Trigonal Al2InGa9N12 from first principles

This crystal was modelled from InGa3N4 (P3m1; itself made from GaN by substitution) by replacing 66.7% of the In by Al in an ordered pattern.

Method
PBEsol: plane-wave DFT (VASP), gave the structure
HSE06@PBE: hybrid DFT (GPAW), at the PBEsol geometry
PET-OMat-S+D3(BJ): machine-learned potential, relaxed for itself

Computing times, on virtual CPUs of a shared server
Method | k-points | One run
PBEsol (VASP) | 4×4×2 | not given
HSE06@PBE (GPAW) | 2×2×1 | 1.8 min on 4 CPUs
PET-OMat-S+D3(BJ) | n/a | under 1 s on 1 CPU
One run is the wall time to compute the 24-atom cell from scratch, at fixed geometry with those k-points, plus any analysis of its bands, orbitals and charges, which differs between methods.

Properties
Band gap (eV): PBEsol gives 1.97, HSE06@PBE gives 3.29
Formation energy (eV/atom): PBEsol gives −0.715, PET-OMat-S+D3(BJ) gives −0.717
Volume per atom (Å³): PBEsol gives 11.50, PET-OMat-S+D3(BJ) gives 11.63
Bulk modulus (GPa): PET-OMat-S+D3(BJ) gives 175
Harmonic-mean electron mass (m_e): PBEsol gives 0.183

In PBEsol the gap is direct in this ordered cell; the valence edge is mainly N p; the conduction edge is mainly N s and Ga s. The tight-binding model GFN1-xTB disagrees on the bulk modulus, giving 92 GPa.

Stability
At 0 K, PET-OMat-S+D3(BJ) finds no imaginary vibration at the zone centre. Its PBEsol energy of mixing from InGa3N4 and AlGa3N4 in the P3m1 structure is −12 meV/atom.

Structure
Trigonal, P31m (No. 157), with a = 5.539 Å, c = 10.386 Å
N 2b (1/3, 2/3, 0.5641), 1a (0, 0, 0.5580), 3c (0, 0.6654, 0.8109), 2b (1/3, 2/3, 0.0663), 1a (0, 0, 0.0487), 3c (0, 0.6333, 0.3138)
Ga 2b (1/3, 2/3, 0.7506), 1a (0, 0, 0.7499), 3c (0, 0.6608, 0.5012), 3c (0, 0.6629, 0.9991)
Al 2b (1/3, 2/3, 0.2515)
In 1a (0, 0, 0.2532)